Computed properties of Ti2V2Cu (I4/mmm)

Ti2V2Cu was built from Ti2V2Mn (I4/mmm) by replacing Mn by Cu.

Structure relaxed by r2SCAN in our DFT code. Relaxed separately: the hybrid HSE06 (our DFT code), PBEsol (our DFT code) and the machine-learned potential SevenNet-0.

Computing times, on virtual CPUs of a shared AMD EPYC server
Method | k-points | One run
r2SCAN (our DFT code) | 13×13×13 | 63 s on 1 CPU
r2SCAN (VASP) | 13×13×13 | not given
PBEsol (our DFT code) | 13×13×13 | 70 s on 1 CPU
LAK (VASP) | 13×13×13 | not given
SCAN+rVV10 (VASP) | 13×13×13 | not given
HSE06 (our DFT code) | 11×11×11 | 34 s on 12 CPUs
SevenNet-0 | n/a | under 1 s on 1 CPU
One run is the wall time to compute the 5-atom cell from scratch, at fixed geometry with those k-points, plus any analysis of its bands, orbitals and charges, which differs between methods.

HSE06 tends to make a metal's bands too wide and its moments too large, so a GGA is often nearer to measurement. The density of states is a broadened average over interpolated bands, and can be 20% or more from the value at the Fermi level itself.

The crystal is tetragonal (I4/mmm). Its primitive cell in fractional coordinates:
a, b, c = 3.042, 3.042, 8.044 Å; α, β, γ = 100.9°, 100.9°, 90°
Ti 0.6032 0.6032 0.2064
Ti 0.3968 0.3968 0.7936
V 0.7935 0.7935 0.5869
V 0.2065 0.2065 0.4131
Cu 0 0 0

At 0 K, PBEsol finds no imaginary vibration at the zone centre.

Property | r2SCAN | HSE06 | PBEsol | SevenNet-0
Formation energy (eV/atom) | −0.048 | −0.028 | −0.053 | −0.024
Volume per atom (Å³) | 14.35 | 14.36 | 14.00 | 14.82
Bulk modulus (GPa) | 151 | n/a | 154 | 107
Density of states at E_F (states/eV per atom) | 1.08 | 0.70 | 1.14 | n/a
Shear modulus (GPa) | 44 | n/a | 46 | 16
Debye temperature from elasticity (K) | 375 | n/a | 380 | 230
Highest phonon at Γ (cm⁻¹) | n/a | n/a | 282 | 210

It has no band gap in r2SCAN, and the states at the Fermi level are mainly Ti d and V d. It has none in HSE06 either.